Relaxed structures: Ti4C3N

In Ti4C3N, one N atom in 4 was replaced by B, P or S. All runs used one cell of 32 atoms, in which the atoms and the lattice relaxed.

B substituting for N in Ti4C3N (R-3m), 1 in 4, relaxed in PBEsol:
{"group": "R-3m", "cell": {"a": 6.065, "c": 29.664}, "sites": [["B", "3a", 0, 0, 0], ["C", "3b", 0, 0, 0.5], ["C", "6c", 0, 0, 0.2504], ["C", "9d", 0, 0.5, 0.5], ["C", "18h", 0.0015, 0.5008, 0.2507], ["N", "9e", 0, 0.5, 0], ["Ti", "6c", 0, 0, 0.1251], ["Ti", "6c", 0, 0, 0.3761], ["Ti", "18h", 0.0008, 0.5004, 0.1253], ["Ti", "18h", 0.0053, 0.5027, 0.3755]]}

P substituting for N in Ti4C3N (R-3m), 1 in 4, relaxed in PBEsol:
{"group": "R-3m", "cell": {"a": 6.116, "c": 29.91}, "sites": [["C", "3b", 0, 0, 0.5], ["C", "6c", 0, 0, 0.2484], ["C", "9d", 0, 0.5, 0.5], ["C", "18h", 0.0016, 0.5008, 0.2502], ["N", "9e", 0, 0.5, 0], ["P", "3a", 0, 0, 0], ["Ti", "6c", 0, 0, 0.1258], ["Ti", "6c", 0, 0, 0.376], ["Ti", "18h", 0.0027, 0.5014, 0.1262], ["Ti", "18h", 0.0165, 0.5083, 0.3788]]}

S substituting for N in Ti4C3N (R-3m), 1 in 4, relaxed in PBEsol:
{"group": "R-3m", "cell": {"a": 6.116, "c": 29.855}, "sites": [["C", "3a", 0, 0, 0], ["C", "6c", 0, 0, 0.2516], ["C", "9e", 0, 0.5, 0], ["C", "18h", 0.0008, 0.5004, 0.7503], ["N", "9d", 0, 0.5, 0.5], ["S", "3b", 0, 0, 0.5], ["Ti", "6c", 0, 0, 0.1244], ["Ti", "6c", 0, 0, 0.3742], ["Ti", "18h", 0.0028, 0.5014, 0.6264], ["Ti", "18h", 0.0176, 0.5088, 0.8793]]}
